Crystal record: Pt3Zn3Sn2 (Pmm2)

This crystal was built from Pt3Cd3Sn2 (Pmm2; itself made from Ag3Sn by substitution) by replacing Cd by Zn.

Structure relaxed by PBE in the program GPAW.

Computing times, on virtual CPUs of a shared server
Method | k-points | One run
PBE (GPAW) | 11×5×6 | 6.1 min on 8 CPUs
One run is the wall time to compute the 8-atom cell from scratch, at fixed geometry with those k-points, plus any analysis of its bands, orbitals and charges, which differs between methods.

The cell's proportions changed by 49% as it relaxed. The density of states is a broadened average over interpolated bands, and can be 20% or more from the value at the Fermi level itself.

The crystal is orthorhombic (Pmm2). Its primitive cell in JSON:
{"lattice_angstrom": [[4.0496, 0.0, 0.0], [0.0, 5.8516, 0.0], [0.0, 0.0, 6.0108]], "species": ["Zn", "Zn", "Zn", "Sn", "Sn", "Pt", "Pt", "Pt"], "fractional": [[0.5, 0.0, 0.7687], [0.5, 0.2575, 0.1321], [0.5, 0.7425, 0.1321], [0.0, 0.0, 0.4003], [0.5, 0.5, 0.612], [0.0, 0.5, 0.2825], [0.0, 0.2569, 0.8363], [0.0, 0.7431, 0.8363]]}

Property | PBE
Formation energy (eV/atom) | −0.288
Volume per atom (Å³) | 17.80
Density of states at E_F (states/eV per atom) | 0.34

It has no band gap in PBE. Local-orbital LDA in the program SIESTA has no result, as its relaxation didn't settle in 14 steps. The machine-learned potential PET-OMAD-S has no result, as it relaxes the parent to another structure.